Relaxed structures: HfSiC2

The amount of P in strained HfSiC2 was varied, by putting it in place of one C atom (next to 3 Hf and 1 Si) in cells of 52, 28 and 16 atoms. In each cell the atoms and the lattice normal to the strained plane relaxed.

P substituting for C (next to 3 Hf and 1 Si) in HfSiC2 (R3m), under +2.25% of biaxial strain in the (0001) plane (on the ordered crystal's own axes), 3.85% P, spin-polarized, relaxed in PBE (VASP):
{"group": "R3", "cell": {"a": 12.203, "c": 16.797}, "sites": [["C", "3a", 0, 0, 0.3153], ["C", "9b", 0.0241, 0.589, 0.9821], ["C", "9b", 0.025, 0.591, 0.4668], ["C", "9b", 0.0483, 0.179, 0.1338], ["C", "9b", 0.055, 0.1886, 0.6453], ["C", "9b", 0.1016, 0.3574, 0.4643], ["C", "9b", 0.1022, 0.3576, 0.9827], ["C", "9b", 0.1789, 0.129, 0.9877], ["C", "9b", 0.1822, 0.1317, 0.4624], ["Hf", "3a", 0, 0, 0.1835], ["Hf", "9b", 0.0262, 0.5877, 0.8495], ["Hf", "9b", 0.0487, 0.1752, 0.5129], ["Hf", "9b", 0.1016, 0.3566, 0.8505], ["Hf", "9b", 0.1944, 0.724, 0.5239], ["P", "3a", 0, 0, 0.7881], ["Si", "3a", 0, 0, 0.6516], ["Si", "9b", 0.0255, 0.591, 0.3533], ["Si", "9b", 0.0504, 0.1789, 0.0207], ["Si", "9b", 0.1012, 0.3578, 0.351], ["Si", "9b", 0.1805, 0.1295, 0.3501]]}

P substituting for C (next to 3 Hf and 1 Si) in HfSiC2 (R3m), under +2.25% of biaxial strain in the (0001) plane (on the ordered crystal's own axes), 7.14% P, spin-polarized, relaxed in PBE (VASP):
{"group": "R3", "cell": {"a": 8.954, "c": 16.988}, "sites": [["C", "3a", 0, 0, 0.866], ["C", "9b", 0.0464, 0.2401, 0.014], ["C", "9b", 0.0466, 0.2372, 0.5364], ["C", "9b", 0.1356, 0.7157, 0.8619], ["C", "9b", 0.1433, 0.7135, 0.3486], ["Hf", "3a", 0, 0, 0.733], ["Hf", "9b", 0.0533, 0.26, 0.4068], ["Hf", "9b", 0.1432, 0.7111, 0.7304], ["P", "3a", 0, 0, 0.3385], ["Si", "3a", 0, 0, 0.204], ["Si", "9b", 0.0471, 0.2376, 0.9021], ["Si", "9b", 0.1442, 0.7137, 0.2361]]}

P substituting for C (next to 3 Hf and 1 Si) in HfSiC2 (R3m), under +2.25% of biaxial strain in the (0001) plane (on the ordered crystal's own axes), 7.14% P, spin-polarized, relaxed in r2SCAN (GPAW):
{"group": "R3", "cell": {"a": 8.954, "c": 16.879}, "sites": [["C", "3a", 0, 0, 0.866], ["C", "9b", 0.0452, 0.2404, 0.0141], ["C", "9b", 0.0458, 0.2368, 0.536], ["C", "9b", 0.1344, 0.7162, 0.8622], ["C", "9b", 0.1428, 0.7124, 0.3491], ["Hf", "3a", 0, 0, 0.733], ["Hf", "9b", 0.0539, 0.2594, 0.4061], ["Hf", "9b", 0.1438, 0.71, 0.7307], ["P", "3a", 0, 0, 0.3381], ["Si", "3a", 0, 0, 0.2027], ["Si", "9b", 0.047, 0.2379, 0.9022], ["Si", "9b", 0.1436, 0.7128, 0.2364]]}
